Relaxed structures from a DFT study of Au on Mg's site in MgO (Fm-3m)

They can include metastable forms and reference structures, such as a clean host or a free molecule. Learned potentials proposed many of the starting structures, and made any amorphous part.

A periodic cell (AuMg38O39, net moment 1 μB), relaxed in HSE06:
78
Lattice="-6.306 4.204 6.306 -6.306 -6.306 4.204 6.306 4.204 6.306" pbc="T T T"
O -2.105 -2.097 2.083
Mg -2.149 -0.002 2.079
O -0.002 -0.003 2.179
Mg -4.162 -4.221 4.194
O -4.199 -2.106 4.193
Mg -2.105 -2.095 4.191
Mg -4.205 -0.001 4.205
O -2.11 -0.002 4.194
Mg -0.002 -0.001 4.225
O -4.206 2.108 4.205
Mg -2.095 2.094 4.196
O -0.002 2.097 4.193
Mg 2.09 2.094 4.195
Mg -6.309 -4.195 6.306
O -4.206 -4.217 6.287
O -6.308 -2.107 6.286
Mg -4.205 -2.109 6.287
O -2.11 -2.108 6.298
Mg -6.309 -0.034 6.301
O -4.199 -0.004 6.299
Mg -2.105 -0.014 6.301
O -0.002 -0.015 6.299
O -6.308 2.008 6.298
Mg -4.162 2.112 6.298
O -2.069 2.07 6.301
Mg -0.002 2.08 6.299
O 2.064 2.07 6.301
O -8.375 -2.11 8.371
Mg -6.308 -2.107 8.381
O -4.242 -2.11 8.371
Mg -2.149 -2.107 8.414
Mg -8.402 -0.004 8.395
O -6.309 -0.003 8.398
Mg -4.215 -0.004 8.395
O -2.105 -0.013 8.409
Mg -0.002 0.007 8.389
Mg -6.308 2.087 8.409
O -4.206 2.108 8.389
Mg -2.096 2.099 8.404
O -0.002 2.098 8.4
Mg 2.091 2.099 8.403
Mg -4.161 4.202 8.384
O -2.069 4.205 8.427
Mg -0.002 4.202 8.417
O 2.064 4.205 8.427
O -10.25 -2.106 10.501
Mg -8.322 -2.106 10.501
O -6.309 -2.106 10.501
Mg -4.295 -2.106 10.501
O -2.367 -2.106 10.501
O -8.375 0.024 10.497
Mg -6.308 0.015 10.5
O -4.242 0.024 10.497
Mg -2.149 -0.017 10.5
O -0.002 0.087 10.501
O -6.308 2.11 10.499
Mg -4.206 2.109 10.498
O -2.112 2.099 10.5
Mg -0.002 2.129 10.497
O -4.201 4.202 10.5
Mg -2.106 4.204 10.511
O -0.002 4.201 10.512
O -2.105 6.312 10.511
Mg -0.002 6.29 10.492
Mg -8.401 0.001 12.603
O -6.309 -0.002 12.605
Mg -4.216 0.001 12.603
O -2.105 -0.013 12.594
Mg -6.308 2.095 12.574
O -4.201 2.096 12.604
Mg -2.106 2.095 12.593
Mg -4.206 4.19 12.607
O -2.112 4.2 12.605
Mg -2.149 6.316 12.605
O -6.308 2.097 14.62
Mg -4.161 2.097 14.72
O -4.206 4.191 14.715
Au -6.308 2.099 16.807

A periodic cell (AuMg38O39, charge -1), relaxed in HSE06:
78
Lattice="-6.306 4.204 6.306 -6.306 -6.306 4.204 6.306 4.204 6.306" pbc="T T T"
O -2.108 -2.098 2.089
Mg -2.109 0 2.091
O -0.005 0.002 2.321
Mg -4.215 -4.214 4.197
O -4.194 -2.084 4.191
Mg -2.114 -2.093 4.191
Mg -4.209 0.006 4.21
O -2.129 0.007 4.22
O -4.212 2.107 4.205
Mg -2.104 2.1 4.206
O -0.007 2.121 4.221
Mg 2.09 2.1 4.207
Mg -0.009 0.01 4.258
Mg -6.313 -4.213 6.292
O -4.212 -4.213 6.296
O -6.315 -2.095 6.309
Mg -4.209 -2.112 6.291
O -2.128 -2.113 6.281
Mg -6.314 -0.059 6.315
O -4.194 -0.022 6.31
Mg -2.114 -0.013 6.31
O -0.008 0.006 6.292
O -6.312 1.879 6.306
Mg -4.215 2.108 6.305
O -2.089 2.078 6.309
Mg -0.009 2.088 6.31
O 2.071 2.078 6.308
Au 6.289 4.202 6.301
O -8.395 -2.111 8.381
Mg -6.315 -2.113 8.391
O -4.235 -2.111 8.381
Mg -2.109 -2.106 8.409
Mg -8.41 -0.009 8.403
O -6.313 -0.023 8.424
Mg -4.217 -0.009 8.403
O -2.107 -0.008 8.411
Mg -0.007 -0.012 8.41
Mg -6.314 2.111 8.398
O -4.213 2.106 8.396
Mg -2.104 2.107 8.404
O -0.008 2.121 8.383
Mg 2.088 2.108 8.404
Mg -4.214 4.205 8.397
O -2.088 4.209 8.425
Mg -0.008 4.211 8.416
O 2.071 4.209 8.427
O -10.286 -2.104 10.506
Mg -8.349 -2.104 10.505
O -6.312 -2.104 10.506
Mg -4.276 -2.104 10.504
O -2.341 -2.103 10.506
O -8.395 0.02 10.499
Mg -6.315 0.01 10.497
O -4.236 0.022 10.498
Mg -2.111 -0.008 10.503
O -0.005 0.219 10.502
O -6.314 2.092 10.515
Mg -4.207 2.111 10.498
O -2.126 2.12 10.497
Mg -0.008 2.157 10.493
O -4.194 4.211 10.526
Mg -2.114 4.211 10.517
O -0.009 4.192 10.498
O -2.107 6.313 10.511
Mg -0.006 6.311 10.515
Mg -6.314 2.087 12.549
Mg -8.409 -0.001 12.601
O -6.313 -0.023 12.586
Mg -4.216 -0.002 12.6
O -2.107 -0.01 12.602
O -4.194 2.092 12.587
Mg -2.114 2.091 12.597
Mg -4.208 4.192 12.616
O -2.127 4.182 12.616
Mg -2.109 6.31 12.61
O -6.312 2.096 14.486
Mg -4.215 2.097 14.716
O -4.212 4.197 14.716

A periodic cell (AuMg38O39, charge -2, net moment 1 μB), relaxed in HSE06:
78
Lattice="-6.306 4.204 6.306 -6.306 -6.306 4.204 6.306 4.204 6.306" pbc="T T T"
O -2.112 -2.101 2.093
Mg -2.086 0.003 2.068
O -0.004 0.004 2.403
Mg -4.236 -4.235 4.194
O -4.186 -2.075 4.188
Mg -2.117 -2.09 4.187
Mg -4.205 0.011 4.213
O -2.134 0.009 4.227
O -4.208 2.104 4.202
Mg -2.103 2.099 4.209
O -0.008 2.131 4.231
Mg 2.088 2.099 4.209
Mg -0.007 0.018 4.295
Mg -6.313 -4.239 6.265
O -4.208 -4.21 6.299
O -6.314 -2.104 6.314
Mg -4.205 -2.116 6.288
O -2.134 -2.115 6.274
Mg -6.313 -0.098 6.321
O -4.186 -0.031 6.313
Mg -2.117 -0.016 6.314
O -0.008 0.01 6.301
O -6.31 1.793 6.308
Mg -4.236 2.129 6.307
O -2.081 2.069 6.311
Mg -0.008 2.082 6.316
O 2.065 2.069 6.311
Au 6.284 4.201 6.302
O -8.388 -2.113 8.373
Mg -6.314 -2.118 8.385
O -4.241 -2.113 8.372
Mg -2.086 -2.109 8.433
Mg -8.409 -0.011 8.403
O -6.314 -0.033 8.434
Mg -4.218 -0.012 8.403
O -2.112 -0.005 8.408
Mg -0.007 -0.038 8.437
Mg -6.313 2.136 8.37
O -4.208 2.103 8.4
Mg -2.103 2.109 8.404
O -0.008 2.131 8.373
Mg 2.088 2.11 8.404
Mg -4.236 4.207 8.374
O -2.082 4.211 8.434
Mg -0.008 4.216 8.422
O 2.065 4.212 8.435
O -10.212 -2.104 10.505
Mg -8.321 -2.104 10.506
O -6.316 -2.104 10.506
Mg -4.313 -2.104 10.506
O -2.426 -2.104 10.506
O -8.387 0.029 10.496
Mg -6.314 0.017 10.492
O -4.242 0.03 10.496
Mg -2.085 -0.031 10.5
O -0.003 0.305 10.499
O -6.314 2.088 10.506
Mg -4.205 2.114 10.493
O -2.134 2.127 10.494
Mg -0.007 2.196 10.486
O -4.186 4.213 10.534
Mg -2.116 4.214 10.519
O -0.008 4.202 10.493
O -2.112 6.308 10.509
Mg -0.007 6.338 10.542
Mg -6.313 2.081 12.513
Mg -8.409 -0.001 12.598
O -6.314 -0.032 12.577
Mg -4.218 -0.001 12.598
O -2.113 -0.006 12.604
O -4.186 2.089 12.579
Mg -2.116 2.088 12.594
Mg -4.205 4.188 12.62
O -2.134 4.175 12.619
Mg -2.085 6.333 12.613
O -6.309 2.094 14.404
Mg -4.236 2.095 14.739
O -4.208 4.199 14.713

A periodic cell (AuMg38O39, charge -3), relaxed in HSE06:
78
Lattice="-6.306 4.204 6.306 -6.306 -6.306 4.204 6.306 4.204 6.306" pbc="T T T"
Mg -2.059 0.004 2.028
O -2.111 -2.103 2.094
O 0.063 0.002 2.486
Mg -4.245 -4.252 4.19
Mg -2.113 -2.081 4.18
O -4.166 -2.05 4.186
Mg -4.196 0.021 4.214
O -2.126 0.013 4.233
O -4.194 2.102 4.198
Mg -2.099 2.095 4.203
O -0.013 2.137 4.247
Mg 2.086 2.1 4.215
Mg 0.001 0.025 4.33
Mg -6.306 -4.27 6.226
O -4.197 -4.211 6.298
O -6.317 -2.102 6.31
Mg -4.199 -2.126 6.283
O -2.125 -2.12 6.275
Mg -6.305 -0.115 6.329
O -4.17 -0.052 6.314
Mg -2.117 -0.025 6.324
O -0.011 0.005 6.31
O -6.247 1.74 6.302
Mg -4.241 2.142 6.306
O -2.079 2.062 6.312
Mg -0.019 2.07 6.325
O 2.035 2.051 6.315
Au 6.115 4.231 6.346
Mg -6.305 2.174 8.342
O -8.384 -2.113 8.365
Mg -6.325 -2.126 8.37
O -4.273 -2.117 8.353
Mg -8.406 -0.005 8.399
O -6.318 -0.043 8.438
Mg -4.218 -0.018 8.404
O -2.111 -0.005 8.406
O -4.196 2.1 8.398
Mg -2.1 2.104 8.408
Mg 2.087 2.115 8.402
O -0.013 2.152 8.364
Mg -4.246 4.208 8.355
O -2.083 4.213 8.437
Mg -0.019 4.226 8.43
O 2.04 4.216 8.447
Mg -2.058 -2.112 8.472
Mg 0.002 -0.074 8.464
O -10.197 -2.112 10.492
Mg -8.325 -2.104 10.504
O -6.348 -2.101 10.503
Mg -4.398 -2.106 10.502
O -2.583 -2.115 10.488
Mg -2.059 -0.071 10.498
O -8.387 0.033 10.495
Mg -6.324 0.029 10.483
O -4.268 0.044 10.492
O 0.061 0.381 10.476
O -6.317 2.085 10.514
Mg -4.2 2.118 10.484
O -2.128 2.132 10.49
Mg 0 2.227 10.475
Mg -2.116 4.224 10.527
O -0.011 4.205 10.49
O -2.11 6.308 10.507
O -4.166 4.214 10.561
Mg 0.003 6.359 10.574
Mg -6.306 2.068 12.5
Mg -8.408 0.002 12.603
O -6.318 -0.04 12.563
Mg -4.218 -0.004 12.591
O -2.113 -0.004 12.606
O -4.17 2.087 12.559
Mg -2.114 2.08 12.583
Mg -4.196 4.185 12.631
O -2.123 4.174 12.623
Mg -2.058 6.373 12.614
O -6.248 2.077 14.358
O -4.195 4.199 14.712
Mg -4.239 2.091 14.75

A periodic cell (AuMg38O39, charge +3), relaxed in DD-RSH-CAM:
78
Lattice="-6.306 4.204 6.306 -6.306 -6.306 4.204 6.306 4.204 6.306" pbc="T T T"
O 0.002 -0.001 1.965
O -2.089 -2.089 2.084
Mg -2.161 0.001 2.154
Mg -4.142 -4.149 4.197
O -4.219 -2.106 4.199
Mg -2.104 -2.097 4.193
Mg -4.2 0.006 4.207
O -2.084 -0.001 4.197
O -4.215 2.114 4.215
Mg -2.099 2.099 4.204
O 0.001 2.077 4.199
Mg 2.101 2.099 4.204
Mg 0.001 0.007 4.298
O -4.215 -4.22 6.287
O -6.305 -2.129 6.282
Mg -4.2 -2.112 6.294
O -2.084 -2.105 6.304
Mg -6.305 -0.1 6.312
O -4.219 0 6.302
Mg -2.104 -0.009 6.309
O 0.001 -0.022 6.327
Mg -4.142 2.043 6.304
O -2.103 2.114 6.308
Mg 0.001 2.101 6.307
O 2.105 2.114 6.308
O -6.304 2.232 6.303
O -4.338 4.202 6.302
Mg -2.005 4.202 6.302
O 0 4.202 6.302
Mg 2.006 4.202 6.302
O 4.335 4.202 6.302
Mg -6.305 -4.157 6.36
Mg -2.161 -2.106 8.347
O -8.409 -2.11 8.418
Mg -6.305 -2.11 8.405
O -4.201 -2.11 8.418
Mg -8.405 -0.006 8.403
O -6.305 -0.002 8.379
Mg -4.205 -0.007 8.403
O -2.089 -0.017 8.417
Mg 0.001 0.056 8.355
O -4.215 2.115 8.389
Mg -2.099 2.105 8.404
O 0.001 2.1 8.428
Mg 2.101 2.105 8.405
O -2.103 4.208 8.389
Mg 0.001 4.208 8.403
O 2.105 4.208 8.39
Mg -6.305 2.042 8.452
Mg -4.142 4.205 8.461
Mg 0.001 6.256 10.447
Au -0.008 -2.101 10.5
O 0.002 -0.132 10.505
O -8.409 -0.016 10.499
Mg -6.305 -0.003 10.5
O -4.201 -0.016 10.499
Mg -2.161 0.055 10.503
O -6.304 2.12 10.48
Mg -4.199 2.107 10.499
O -2.084 2.098 10.505
Mg 0.002 2.199 10.496
O -4.219 4.203 10.504
Mg -2.104 4.21 10.513
O 0.001 4.227 10.526
O -2.089 6.318 10.521
Mg -6.305 2.091 12.509
Mg -8.405 -0.001 12.603
O -6.305 0.021 12.608
Mg -4.205 -0.001 12.603
O -2.089 -0.016 12.593
O -4.219 2.099 12.61
Mg -2.104 2.093 12.6
Mg -4.199 4.195 12.615
O -2.084 4.205 12.608
Mg -2.161 6.248 12.61
Mg -4.142 2.098 14.652
O -4.214 4.187 14.724
O -6.304 2.099 14.839

A periodic cell (AuMg38O39, charge +2, net moment 1 μB), relaxed in DD-RSH-CAM:
78
Lattice="-6.306 4.204 6.306 -6.306 -6.306 4.204 6.306 4.204 6.306" pbc="T T T"
O -2.091 -2.093 2.093
Mg -2.127 -0.001 2.166
O 0.001 -0.001 2.199
Mg -4.161 -4.164 4.196
O -4.226 -2.11 4.196
Mg -2.108 -2.1 4.202
Mg -4.205 0.006 4.205
O -2.111 0.002 4.218
O -4.216 2.113 4.208
Mg -2.105 2.105 4.208
O 0.001 2.107 4.218
Mg 2.107 2.105 4.208
Mg 0.001 0.008 4.264
O -4.215 -4.219 6.293
O -6.305 -2.122 6.287
Mg -4.205 -2.112 6.296
O -2.111 -2.108 6.283
Mg -6.305 -0.071 6.312
O -4.226 0.004 6.305
Mg -2.108 -0.006 6.299
O 0.001 0.002 6.298
Mg -4.16 2.058 6.305
O -2.111 2.117 6.308
Mg 0.001 2.101 6.302
O 2.113 2.117 6.308
O -6.305 2.205 6.306
O -4.308 4.201 6.302
Mg -2.032 4.202 6.302
Mg 2.034 4.202 6.302
O 4.31 4.201 6.302
Mg -6.305 -4.186 6.369
Mg -2.127 -2.105 8.335
Mg 0.001 0.022 8.338
O -8.415 -2.106 8.415
Mg -6.305 -2.107 8.407
O -4.195 -2.106 8.415
Mg -8.406 -0.005 8.405
O -6.305 0.002 8.389
Mg -4.204 -0.005 8.405
O -2.091 -0.013 8.408
O -4.213 2.111 8.399
Mg -2.1 2.103 8.403
O 0.001 2.096 8.418
Mg 2.102 2.103 8.403
O -2.109 4.204 8.393
Mg 0.001 4.205 8.4
O 2.111 4.204 8.393
Mg -6.305 2.076 8.47
Mg -4.177 4.204 8.472
Mg 0.001 6.285 10.438
O -6.305 -2.104 10.506
Au 0.001 -2.098 10.503
O 0.001 -0.105 10.502
O -8.418 -0.019 10.499
Mg -6.305 -0.003 10.505
O -4.192 -0.019 10.499
Mg -2.143 0.04 10.502
O -6.305 2.095 10.509
Mg -4.196 2.104 10.508
O -2.078 2.094 10.502
Mg 0.001 2.17 10.495
O -4.193 4.206 10.524
Mg -2.099 4.21 10.511
O 0.001 4.222 10.521
O -2.088 6.317 10.514
Mg -6.305 2.09 12.543
Mg -8.411 -0.007 12.599
O -6.305 -0.009 12.589
Mg -4.199 -0.007 12.599
O -2.089 -0.015 12.599
O -4.193 2.096 12.589
Mg -2.099 2.092 12.602
Mg -4.196 4.198 12.605
O -2.078 4.208 12.611
Mg -2.143 6.262 12.611
O -6.305 2.099 14.607
Mg -4.177 2.099 14.641
O -4.212 4.191 14.714

A periodic cell (AuMg38O39, charge +1, net moment 2 μB), relaxed in DD-RSH-CAM:
78
Lattice="-6.306 4.204 6.306 -6.306 -6.306 4.204 6.306 4.204 6.306" pbc="T T T"
O -2.096 -2.096 2.09
Mg -2.135 0 2.13
O 0.001 -0.002 2.156
Mg -4.169 -4.174 4.197
O -4.201 -2.1 4.197
Mg -2.1 -2.099 4.2
Mg -4.204 -0.002 4.204
O -2.103 0.001 4.204
Mg 0.001 0.004 4.244
O -4.209 2.107 4.208
Mg -2.097 2.1 4.204
O 0.001 2.101 4.204
Mg 2.099 2.1 4.204
Mg -6.305 -4.177 6.334
O -4.209 -4.213 6.293
O -6.305 -2.109 6.299
Mg -4.203 -2.104 6.296
O -2.103 -2.107 6.297
Mg -6.305 -0.046 6.308
O -4.201 -0.006 6.304
Mg -2.101 -0.007 6.301
O 0.001 -0.004 6.306
O -6.305 2.042 6.301
Mg -4.169 2.068 6.304
O -2.096 2.098 6.306
Mg 0.001 2.101 6.301
O 2.098 2.098 6.306
O -8.402 -2.108 8.401
Mg -6.305 -2.103 8.405
O -4.208 -2.108 8.401
Mg -2.135 -2.106 8.371
Mg -8.403 -0.006 8.404
O -6.304 -0.006 8.404
Mg -4.206 -0.006 8.404
O -2.094 -0.01 8.411
Mg 0.002 0.03 8.375
Mg -6.305 2.068 8.433
O -4.209 2.108 8.396
Mg -2.098 2.105 8.403
O 0.001 2.104 8.403
Mg 2.099 2.105 8.403
Mg -4.169 4.204 8.436
O -2.096 4.206 8.406
Mg 0.001 4.202 8.402
O 2.098 4.206 8.406
O -10.451 -2.104 10.506
Mg -8.362 -2.104 10.506
O -6.305 -2.104 10.506
Mg -4.248 -2.104 10.506
O -2.159 -2.104 10.506
O -8.402 0 10.501
Mg -6.305 -0.003 10.506
O -4.208 0 10.501
Mg -2.135 0.03 10.503
O 0.001 0.056 10.506
O -6.304 2.102 10.501
Mg -4.202 2.105 10.506
O -2.102 2.104 10.503
Mg 0.002 2.144 10.499
O -4.201 4.205 10.51
Mg -2.101 4.202 10.511
O 0.001 4.207 10.508
O -2.095 6.311 10.514
Mg 0.001 6.276 10.473
Mg -8.403 -0.002 12.603
O -6.305 -0.003 12.604
Mg -4.207 -0.002 12.603
O -2.095 -0.009 12.599
Mg -6.305 2.094 12.564
O -4.201 2.097 12.603
Mg -2.101 2.1 12.603
Mg -4.203 4.197 12.607
O -2.103 4.198 12.61
Mg -2.135 6.272 12.61
O -6.305 2.1 14.652
Mg -4.169 2.098 14.678
O -4.208 4.194 14.716
Au -6.305 2.101 16.811

A periodic cell (AuMg38O39, net moment 1 μB), relaxed in DD-RSH-CAM:
78
Lattice="-6.306 4.204 6.306 -6.306 -6.306 4.204 6.306 4.204 6.306" pbc="T T T"
O -2.106 -2.096 2.083
Mg -2.155 -0.002 2.08
O -0.002 -0.003 2.17
Mg -4.156 -4.22 4.193
O -4.198 -2.106 4.194
Mg -2.104 -2.095 4.193
Mg -4.206 -0.002 4.206
O -2.111 -0.002 4.194
Mg -0.002 -0.002 4.22
O -4.204 2.107 4.206
Mg -2.093 2.093 4.196
O -0.002 2.096 4.192
Mg 2.088 2.093 4.196
Mg -6.309 -4.195 6.308
O -4.204 -4.217 6.286
O -6.308 -2.106 6.287
Mg -4.206 -2.107 6.286
O -2.111 -2.107 6.298
Mg -6.308 -0.029 6.299
O -4.198 -0.003 6.298
Mg -2.104 -0.015 6.3
O -0.002 -0.014 6.299
O -6.308 2.017 6.297
Mg -4.156 2.11 6.299
O -2.066 2.068 6.302
Mg -0.002 2.079 6.298
O 2.062 2.068 6.302
O -8.373 -2.111 8.369
Mg -6.308 -2.106 8.38
O -4.244 -2.111 8.369
Mg -2.155 -2.108 8.412
Mg -8.399 -0.004 8.394
O -6.309 -0.001 8.397
Mg -4.217 -0.005 8.394
O -2.106 -0.014 8.409
Mg -0.002 0.008 8.388
Mg -6.309 2.087 8.411
O -4.205 2.108 8.389
Mg -2.094 2.099 8.405
O -0.002 2.096 8.401
Mg 2.089 2.099 8.404
Mg -4.156 4.203 8.386
O -2.067 4.205 8.429
Mg -0.002 4.201 8.418
O 2.062 4.205 8.429
O -10.247 -2.106 10.501
Mg -8.324 -2.106 10.501
O -6.309 -2.106 10.501
Mg -4.293 -2.106 10.501
O -2.371 -2.106 10.501
O -8.372 0.026 10.496
Mg -6.308 0.015 10.5
O -4.244 0.026 10.496
Mg -2.155 -0.016 10.499
O -0.002 0.078 10.501
O -6.308 2.109 10.5
Mg -4.207 2.109 10.499
O -2.113 2.098 10.5
Mg -0.002 2.124 10.499
O -4.199 4.202 10.5
Mg -2.105 4.202 10.512
O -0.002 4.201 10.511
O -2.106 6.311 10.512
Mg -0.003 6.289 10.491
Mg -8.399 0.002 12.603
O -6.309 -0.001 12.607
Mg -4.218 0.002 12.603
O -2.107 -0.013 12.593
Mg -6.308 2.096 12.578
O -4.199 2.097 12.605
Mg -2.105 2.097 12.592
Mg -4.207 4.189 12.605
O -2.113 4.201 12.604
Mg -2.155 6.315 12.605
O -6.308 2.098 14.628
Mg -4.156 2.096 14.718
O -4.204 4.19 14.715
Au -6.308 2.099 16.807

A periodic cell (AuMg38O39, charge -1), relaxed in DD-RSH-CAM:
78
Lattice="-6.306 4.204 6.306 -6.306 -6.306 4.204 6.306 4.204 6.306" pbc="T T T"
O -2.108 -2.097 2.092
Mg -2.111 0.003 2.093
O -0.006 0.002 2.328
Mg -4.212 -4.212 4.195
O -4.192 -2.085 4.191
Mg -2.114 -2.094 4.195
Mg -4.209 0.003 4.21
O -2.13 0.007 4.219
O -4.213 2.106 4.206
Mg -2.103 2.099 4.208
O -0.008 2.124 4.22
Mg 2.087 2.099 4.208
Mg -0.008 0.011 4.257
Mg -6.314 -4.212 6.293
O -4.213 -4.211 6.296
O -6.314 -2.094 6.311
Mg -4.209 -2.109 6.291
O -2.13 -2.113 6.283
Mg -6.314 -0.058 6.315
O -4.191 -0.021 6.31
Mg -2.113 -0.012 6.306
O -0.008 0.008 6.291
O -6.312 1.871 6.305
Mg -4.212 2.106 6.306
O -2.087 2.077 6.31
Mg -0.008 2.089 6.308
O 2.071 2.077 6.309
O -8.393 -2.112 8.38
Mg -6.314 -2.11 8.392
O -4.235 -2.112 8.38
Mg -2.111 -2.108 8.408
Mg -8.409 -0.01 8.403
O -6.314 -0.022 8.427
Mg -4.22 -0.01 8.403
O -2.108 -0.009 8.409
Mg -0.008 -0.011 8.409
Mg -6.314 2.109 8.399
O -4.213 2.107 8.398
Mg -2.103 2.108 8.405
O -0.008 2.12 8.38
Mg 2.087 2.109 8.404
Mg -4.212 4.207 8.398
O -2.087 4.21 8.427
Mg -0.008 4.209 8.415
O 2.071 4.21 8.428
O -10.282 -2.104 10.506
Mg -8.353 -2.104 10.506
O -6.314 -2.104 10.506
Mg -4.276 -2.104 10.505
O -2.348 -2.103 10.506
Au -0.013 -2.104 10.505
O -8.393 0.021 10.497
Mg -6.314 0.009 10.499
O -4.235 0.022 10.497
Mg -2.111 -0.007 10.501
O -0.005 0.227 10.502
O -6.314 2.09 10.516
Mg -4.208 2.111 10.501
O -2.13 2.119 10.497
Mg -0.008 2.157 10.493
O -4.19 4.211 10.525
Mg -2.113 4.207 10.516
O -0.008 4.192 10.496
O -2.108 6.311 10.512
Mg -0.007 6.31 10.514
Mg -8.409 -0.001 12.599
O -6.314 -0.026 12.588
Mg -4.219 -0.001 12.599
O -2.108 -0.008 12.601
Mg -6.314 2.087 12.55
O -4.191 2.091 12.588
Mg -2.113 2.095 12.597
Mg -4.208 4.192 12.612
O -2.13 4.184 12.616
Mg -2.111 6.309 12.612
O -6.312 2.097 14.479
Mg -4.212 2.095 14.715
O -4.213 4.196 14.715

A periodic cell (AuMg38O39, charge -2, net moment 1 μB), relaxed in DD-RSH-CAM:
78
Lattice="-6.306 4.204 6.306 -6.306 -6.306 4.204 6.306 4.204 6.306" pbc="T T T"
O -2.112 -2.099 2.095
Mg -2.09 0.005 2.071
O -0.003 0.005 2.404
Mg -4.231 -4.231 4.193
O -4.184 -2.074 4.188
Mg -2.117 -2.09 4.19
Mg -4.205 0.008 4.213
O -2.136 0.01 4.228
O -4.208 2.103 4.203
Mg -2.102 2.099 4.21
O -0.008 2.133 4.232
Mg 2.086 2.099 4.211
Mg -0.007 0.019 4.289
Mg -6.313 -4.234 6.268
O -4.208 -4.208 6.298
O -6.314 -2.097 6.316
Mg -4.204 -2.114 6.288
O -2.136 -2.116 6.273
Mg -6.313 -0.092 6.322
O -4.184 -0.032 6.314
Mg -2.117 -0.016 6.311
O -0.008 0.012 6.294
O -6.31 1.792 6.309
Mg -4.232 2.126 6.309
O -2.078 2.068 6.312
Mg -0.008 2.082 6.315
O 2.061 2.067 6.313
Au 6.285 4.201 6.302
O -8.385 -2.115 8.371
Mg -6.314 -2.117 8.385
O -4.245 -2.115 8.371
Mg -2.09 -2.111 8.43
Mg -8.408 -0.013 8.402
O -6.314 -0.035 8.436
Mg -4.22 -0.013 8.403
O -2.112 -0.006 8.406
Mg -0.007 -0.035 8.432
Mg -6.313 2.134 8.375
O -4.208 2.104 8.401
Mg -2.102 2.111 8.405
O -0.008 2.133 8.371
Mg 2.086 2.112 8.405
Mg -4.232 4.209 8.378
O -2.078 4.213 8.436
Mg -0.008 4.215 8.422
O 2.061 4.213 8.437
O -10.21 -2.104 10.505
Mg -8.324 -2.104 10.506
O -6.316 -2.104 10.506
Mg -4.31 -2.104 10.506
O -2.428 -2.104 10.506
O -8.384 0.031 10.495
Mg -6.314 0.017 10.492
O -4.245 0.031 10.495
Mg -2.09 -0.028 10.499
O -0.003 0.306 10.498
O -6.314 2.086 10.513
Mg -4.205 2.114 10.496
O -2.136 2.129 10.493
Mg -0.007 2.19 10.485
O -4.184 4.214 10.535
Mg -2.117 4.212 10.52
O -0.008 4.195 10.491
O -2.113 6.307 10.51
Mg -0.007 6.332 10.539
Mg -6.313 2.08 12.518
Mg -8.408 -0.001 12.597
O -6.314 -0.035 12.575
Mg -4.22 -0.001 12.596
O -2.113 -0.005 12.603
O -4.184 2.088 12.578
Mg -2.117 2.09 12.594
Mg -4.205 4.188 12.617
O -2.136 4.174 12.62
Mg -2.09 6.33 12.615
O -6.309 2.093 14.403
Mg -4.231 2.093 14.736
O -4.208 4.198 14.712

A periodic cell (AuMg38O39, charge -3), relaxed in DD-RSH-CAM:
78
Lattice="-6.306 4.204 6.306 -6.306 -6.306 4.204 6.306 4.204 6.306" pbc="T T T"
Mg -2.068 0.006 2.03
O -2.111 -2.101 2.095
O 0.07 0.002 2.484
Mg -4.238 -4.245 4.187
Mg -2.113 -2.08 4.182
O -4.16 -2.046 4.185
Mg -4.195 0.018 4.214
O -2.128 0.014 4.234
O -4.192 2.099 4.199
Mg -2.097 2.093 4.205
Mg 2.082 2.1 4.219
Mg 0.001 0.023 4.323
O -0.015 2.137 4.251
Mg -6.302 -4.263 6.229
O -4.194 -4.208 6.297
O -6.319 -2.093 6.313
Mg -4.2 -2.123 6.284
O -2.127 -2.12 6.274
Mg -6.305 -0.107 6.328
O -4.166 -0.054 6.315
Mg -2.117 -0.026 6.322
O -0.012 0.007 6.301
O -6.243 1.743 6.302
O 2.026 2.047 6.319
Mg -4.235 2.136 6.309
O -2.078 2.061 6.315
Mg -0.022 2.07 6.328
Au 6.135 4.227 6.34
O -4.282 -2.12 8.348
O -8.383 -2.116 8.363
Mg -6.328 -2.128 8.37
Mg -8.404 -0.007 8.397
O -6.32 -0.046 8.437
Mg -4.222 -0.022 8.405
O -2.111 -0.008 8.405
O -4.194 2.101 8.401
Mg -2.098 2.106 8.41
Mg 2.084 2.119 8.403
Mg -6.301 2.17 8.351
O -0.014 2.157 8.363
Mg -4.239 4.21 8.363
O -2.082 4.216 8.438
Mg -0.021 4.228 8.431
Mg -2.07 -2.115 8.47
Mg 0.005 -0.07 8.457
O 2.033 4.219 8.45
O -10.199 -2.112 10.493
Mg -8.328 -2.104 10.503
O -6.347 -2.101 10.504
Mg -4.397 -2.106 10.502
O -2.59 -2.116 10.485
Mg -2.068 -0.069 10.494
O -8.386 0.035 10.492
Mg -6.327 0.03 10.481
O -4.275 0.048 10.489
O 0.069 0.378 10.474
O -6.318 2.082 10.525
Mg -4.2 2.118 10.488
O -2.129 2.133 10.489
Mg 0.001 2.218 10.476
Mg -2.116 4.221 10.528
O -0.011 4.195 10.487
O -2.11 6.306 10.508
O -4.161 4.216 10.567
Mg 0.006 6.351 10.57
Mg -6.305 2.069 12.509
Mg -8.405 0.004 12.601
O -6.319 -0.04 12.56
Mg -4.22 -0.003 12.587
O -2.112 -0.003 12.603
O -4.165 2.087 12.558
Mg -2.114 2.083 12.583
Mg -4.195 4.187 12.629
O -2.125 4.173 12.624
Mg -2.068 6.371 12.615
O -6.244 2.075 14.362
Mg -4.233 2.088 14.745
O -4.193 4.198 14.709
